Relaxed structures: BAs

The outermost plane of As on both faces of a (110) film of BAs was replaced by N, P or Sb. The film has 16 atoms in its cell. They relaxed, at the in-plane lattice that an earlier step gave it.

A (110) film of BAs, about 14 Å thick, relaxed in PBEsol (VASP):
16
Lattice="4.7745 0 0 0 3.3761 0 0 0 24.8162" pbc="T T F"
As 2.333 1.688 6.321
B 3.329 0 6.875
As 0.069 0 8.18
B 1.242 1.688 8.17
B 3.623 0 9.885
As 2.432 1.688 9.861
As 0.051 0 11.567
B 1.244 1.688 11.56
As 2.438 1.688 13.249
B 3.631 0 13.256
B 1.236 1.688 14.931
As 0.045 0 14.955
B 3.629 0 16.647
As 2.457 1.688 16.636
B 0.942 1.688 17.942
As 4.72 0 18.495

A (110) film of BAs, about 14 Å thick, with N for the outermost As, relaxed in PBEsol (VASP):
16
Lattice="4.7745 0 0 0 3.3761 0 0 0 25.167" pbc="T T F"
B 3.103 0 7.261
N 2.504 1.688 7.27
B 1.326 1.688 8.22
As 0.091 0 8.255
B 3.628 0 10.006
As 2.406 1.688 10.066
As 0.035 0 11.714
B 1.232 1.688 11.762
B 3.619 0 13.405
As 2.422 1.688 13.453
As 0.018 0 15.101
B 1.24 1.688 15.161
B 3.713 0 16.947
As 2.479 1.688 16.912
N 0.117 0 17.897
B 0.716 1.688 17.906

A (110) film of BAs, about 14 Å thick, with P for the outermost As, relaxed in PBEsol (VASP):
16
Lattice="4.7745 0 0 0 3.3761 0 0 0 25.167" pbc="T T F"
P 2.382 1.688 6.699
B 3.285 0 7.108
As 0.078 0 8.346
B 1.247 1.688 8.329
As 2.426 1.688 10.044
B 3.62 0 10.051
As 0.046 0 11.738
B 1.239 1.688 11.74
B 3.626 0 13.427
As 2.433 1.688 13.429
As 0.039 0 15.123
B 1.233 1.688 15.116
B 3.634 0 16.838
As 2.466 1.688 16.821
B 0.898 1.688 18.059
P 4.769 0 18.468

A (110) film of BAs, about 14 Å thick, with Sb for the outermost As, relaxed in PBEsol (VASP):
16
Lattice="4.7745 0 0 0 3.3761 0 0 0 25.167" pbc="T T F"
Sb 2.263 1.688 6.222
B 3.42 0 6.978
As 0.056 0 8.374
B 1.231 1.688 8.361
As 2.435 1.688 10.03
B 3.621 0 10.072
As 0.052 0 11.748
B 1.244 1.688 11.73
B 3.632 0 13.437
As 2.439 1.688 13.419
As 0.048 0 15.137
B 1.234 1.688 15.095
B 3.619 0 16.806
As 2.444 1.688 16.793
B 1.033 1.688 18.189
Sb 4.65 0 18.945
